GeInSbSe4 (R3m)

GeInSbSe4 was derived from GeBiSbSe4 (R3m; itself made from GeSb2Te4 by substitution) by replacing Bi by In.

How was it computed?
VASP relaxed the cell in PBE+D3(BJ), with PBE PAW potentials (Ge_d, Se, In_d, Sb), a 500 eV cutoff, Gaussian smearing of 0.1 eV.

Computing times, on virtual CPUs of a shared server
Method | k-points | One run
PBE+D3(BJ) (VASP) | 12×12×12 | 3.6 min on 4 CPUs
r2SCAN (VASP) | 12×12×12 | 8 min on 8 CPUs
One run is the wall time to compute the 7-atom cell from scratch, at fixed geometry with those k-points, plus any analysis of its bands, orbitals and charges, which differs between methods.

The density of states is a broadened average over interpolated bands, and can be 20% or more from the value at the Fermi level itself.

Where are the atoms?
The crystal is trigonal (R3m). Its primitive cell in extended XYZ format, in Å:
7
Lattice="-1.9215 3.3281 0 1.9215 3.3281 0 0 -2.2187 -13.2169" pbc="T T T"
Ge 0 4.437 -13.17
Se 0 2.219 -4.036
Se 0 2.219 -9.397
Se 0 0 -11.667
Se 0 4.437 -1.38
Sb 0 4.437 -7.755
In 0 0 -5.463

What does the calculation predict?
Formation energy (eV/atom): PBE+D3(BJ) gives −0.183
Volume per atom (Å³): PBE+D3(BJ) gives 24.15
Density of states at E_F (states/eV per atom): PBE+D3(BJ) gives 0.36

It has no band gap in PBE+D3(BJ), and the states at the Fermi level are mainly Se p.